Computed properties of Ga3Al3AsP5 (P1)

This crystal was built from GaAlAs2 (P-4m2; itself made from AlAs by substitution) by replacing 83.3% of the As by P in an ordered pattern.

The geometry is from PBE (VASP, 450 eV cutoff). Single-point runs followed with the hybrid HSE06@PBE (GPAW) and SCAN (GPAW). Values from the machine-learned potential PET-OMat-S follow a separate relaxation.

Computing times, on virtual CPUs of a shared server
Method | k-points | One run
PBE (VASP) | 5×5×4 | not given
SCAN (GPAW) | 5×5×4 | 4.3 min on 2 CPUs
HSE06@PBE (GPAW) | 3×3×2 | 94 s on 2 CPUs
PET-OMat-S | n/a | under 1 s on 1 CPU
One run is the wall time to compute the 12-atom cell from scratch, at fixed geometry with those k-points, plus any analysis of its bands, orbitals and charges, which differs between methods.

The HSE06@PBE k-mesh misses a band edge, which was reached by a step of 0.18 eV along the PBE bands. The formation energy's elemental references include orthorhombic P.

Property | Method and value
Band gap (eV) | PBE gives 1.53, HSE06@PBE gives 2.23, SCAN gives 1.82
Formation energy (eV/atom) | PBE gives −0.503, PET-OMat-S gives −0.501
Volume per atom (Å³) | PBE gives 21.29, PET-OMat-S gives 21.30
Bulk modulus (GPa) | PET-OMat-S gives 76
Harmonic-mean hole mass (m_e) | PBE gives 0.26

In PBE the gap is indirect; the valence edge is mainly P p; the conduction edge is mainly Ga s and P s.

At 0 K, PET-OMat-S finds no imaginary vibration in a supercell of 48 atoms.

The crystal is triclinic (P1). Its primitive cell in POSCAR format:
Ga3Al3AsP5
1.0
5.5449 -0.0002 -0.0002
2.7723 1.9528 -5.8785
0.0004 7.8395 0.0003
Al Ga P As
3 3 5 1
Direct
0.6644 0.6677 0.8337
0.0124 0.9915 0.5028
0.3264 0.3345 0.1604
0.9986 0.999 0.9997
0.3283 0.3325 0.6723
0.6702 0.6745 0.331
0.583 0.3343 0.9171
0.9162 0.6676 0.5859
0.2494 0.0009 0.2484
0.9156 0.6677 0.0805
0.251 0.9978 0.7522
0.5847 0.3319 0.4159